Triclinic Cd4MgZn3O8 from first principles

Cd4MgZn3O8 was built from CdZnO2 (Cm; itself made from ZnO by substitution) by replacing 25% of the Zn by Mg in an ordered pattern.

Method
r2SCAN: meta-GGA DFT (VASP), gave the structure
HSEsol: hybrid DFT (VASP), at the r2SCAN geometry
PBEsol: plane-wave DFT (GPAW), relaxed for itself

Computing times, on virtual CPUs of a shared Intel Xeon server
Method | k-points | One run
r2SCAN (VASP) | 4×4×4 | not given
r2SCAN (GPAW) | 4×4×4 | 64 min on 8 CPUs
PBEsol (GPAW) | 4×4×4 | 5.5 min on 8 CPUs
mBJ (VASP) | 4×4×4 | not given
HSEsol (VASP) | 3×2×2 | not given
One run is the wall time to compute the 16-atom cell from scratch, at fixed geometry with those k-points, plus any analysis of its bands, orbitals and charges, which differs between methods.

Structure
The crystal is triclinic (P1). Its primitive cell in POSCAR format:
Cd4MgZn3O8
1.0
-5.6238 1.6849 -0.0063
-0.0008 6.737 0.0003
1.0163 -3.3689 -5.8869
O Mg Zn Cd
8 1 3 4
Direct
0.8402 0.1767 0.7731
0.8418 0.6755 0.7722
0.3625 0.9558 0.5889
0.3631 0.4515 0.5885
0.9096 0.6909 0.3365
0.9108 0.1902 0.336
0.3898 0.9246 0.0439
0.3892 0.4245 0.0436
0.4879 0.2512 0.7464
0.486 0.7499 0.7429
0.0062 0.0015 0.5068
0.0071 0.5012 0.5053
0.9931 0.9955 0.9875
0.9923 0.4963 0.9888
0.5095 0.7567 0.27
0.511 0.2581 0.2698

Properties
Method | Band gap (eV) | Formation energy (eV/atom) | Volume per atom (Å³) | Harmonic-mean electron mass (m_e)
r2SCAN | 0.66 | −1.556 | 13.94 | 0.137
HSEsol | 1.64 | n/a | n/a | n/a
PBEsol | 0.20 | −1.365 | 13.75 | n/a

In r2SCAN the gap is direct in this ordered cell; the valence edge is mainly O p; the conduction edge is mainly Cd s and O s. mBJ in the program VASP disagrees on the harmonic-mean electron mass, giving 0.312 m_e.

Stability
At 0 K, the machine-learned potential MACE-MPA-0 finds no imaginary vibration at the zone centre.